Crystal record: Li2SnS3 (Cc)

This crystal was derived from Cu2SnS3 (Cc) by replacing Cu by Li.

PBEsol: plane-wave DFT (GPAW), gave the structure
PBE0: hybrid DFT (VASP), at the PBEsol geometry
PET-OMat-S: machine-learned potential, relaxed for itself
r2SCAN: meta-GGA DFT (VASP), at the PBEsol geometry

Computing times, on virtual CPUs of a shared Intel Xeon server
Method | k-points | One run
PBEsol (GPAW) | 4×4×4 | 2.7 min on 2 CPUs
r2SCAN (VASP) | 4×4×4 | not given
PBE0 (VASP) | 3×3×2 | not given
PET-OMat-S | n/a | under 1 s on 1 CPU
One run is the wall time to compute the 12-atom cell from scratch, at fixed geometry with those k-points, plus any analysis of its bands, orbitals and charges, which differs between methods.

The formation energy's elemental references include the S8 molecule.

Property | Method and value
Band gap (eV) | PBEsol gives 1.97, PBE0 gives 3.86, r2SCAN gives 2.49
Formation energy (eV/atom) | PBEsol gives −0.914, PET-OMat-S gives −0.921
Volume per atom (Å³) | PBEsol gives 21.99, PET-OMat-S gives 22.67
Bulk modulus (GPa) | PET-OMat-S gives 30
Harmonic-mean electron mass (m_e) | PBEsol gives 0.404
Harmonic-mean hole mass (m_e) | PBEsol gives 0.73

In PBEsol the gap is direct; the valence edge is mainly S p; the conduction edge is mainly S p, Sn s and S s.

At 0 K, PET-OMat-S finds no imaginary vibration at the zone centre.

data_Li2SnS3
_symmetry_space_group_name_H-M 'Cc'
_symmetry_Int_Tables_number 9
_cell_length_a 6.833
_cell_length_b 12.01
_cell_length_c 6.746
_cell_angle_alpha 90
_cell_angle_beta 107.54
_cell_angle_gamma 90
loop_
_atom_site_label
_atom_site_fract_x
_atom_site_fract_y
_atom_site_fract_z
S1 0.3627 0.4191 0.124
S2 0.3578 0.7454 0.1161
S3 0.3649 0.0819 0.1096
Li1 0.4725 0.0879 0.4849
Li2 0.4903 0.2464 0.9861
Sn1 0.0045 0.0884 0.0084

Li has 4 S at 2.39 to 2.55 Å; Sn has 4 S at 2.35 to 2.48 Å.